Relaxed structures: Co3Ni4

The amount of Zn in Co3Ni4 was varied, by putting it in place of one Co atom (next to 4 Co and 8 Ni) in cells of 35 and 14 atoms. In each cell the atoms and the lattice relaxed.

Zn substituting for Co (next to 4 Co and 8 Ni) in Co3Ni4 (I4/mmm), 6.67% Zn, spin-polarized, relaxed in r2SCAN:
{"group": "I4/m", "cell": {"a": 5.525, "c": 24.453}, "sites": [["Co", "4e", 0, 0, 0.2852], ["Co", "8h", 0.0884, 0.2925, 0.5], ["Co", "16i", 0.1, 0.2998, 0.2145], ["Ni", "4e", 0, 0, 0.1431], ["Ni", "4e", 0, 0, 0.4277], ["Ni", "16i", 0.1004, 0.3001, 0.3564], ["Ni", "16i", 0.1008, 0.3016, 0.0717], ["Zn", "2a", 0, 0, 0]]}

Zn substituting for Co (next to 4 Co and 8 Ni) in Co3Ni4 (I4/mmm), 6.67% Zn, spin-polarized, relaxed in PBEsol:
{"group": "I4/m", "cell": {"a": 5.476, "c": 24.378}, "sites": [["Co", "4e", 0, 0, 0.2851], ["Co", "8h", 0.0899, 0.2937, 0.5], ["Co", "16i", 0.1002, 0.2997, 0.2146], ["Ni", "4e", 0, 0, 0.1435], ["Ni", "4e", 0, 0, 0.4282], ["Ni", "16i", 0.1005, 0.2999, 0.3561], ["Ni", "16i", 0.1008, 0.3021, 0.0717], ["Zn", "2a", 0, 0, 0]]}

Zn substituting for Co (next to 4 Co and 8 Ni) in Co3Ni4 (I4/mmm), 16.7% Zn, spin-polarized, relaxed in r2SCAN:
14
Lattice="-2.4871 2.4871 0 -2.4877 -2.4877 0 1.2438 1.2438 12.183" pbc="T T T"
Co -2.487 0 0
Zn 0 0 0
Ni -1.244 -1.244 1.776
Ni -1.244 1.244 1.775
Ni -2.487 0 3.509
Ni 0 0 3.507
Co -1.244 -1.244 5.228
Co -1.244 1.244 5.236
Co -2.487 0 6.947
Co 0 0 6.955
Ni -1.244 -1.244 8.676
Ni -1.244 1.244 8.674
Ni -2.487 0 10.408
Ni 0 0 10.407

Zn substituting for Co (next to 4 Co and 8 Ni) in Co3Ni4 (I4/mmm), 16.7% Zn, spin-polarized, relaxed in PBEsol:
14
Lattice="-2.4599 2.4599 0 -2.4589 -2.4589 0 1.2295 1.2295 12.1883" pbc="T T T"
Co -2.459 0.001 0
Zn 0 0 0
Ni -1.229 -1.229 1.777
Ni -1.23 1.23 1.777
Ni -2.459 0.001 3.524
Ni 0 0 3.513
Co -1.229 -1.229 5.234
Co -1.23 1.23 5.24
Co -2.459 0.001 6.948
Co 0 0 6.954
Ni -1.229 -1.229 8.676
Ni -1.23 1.23 8.664
Ni -2.459 0.001 10.411
Ni 0 0 10.412
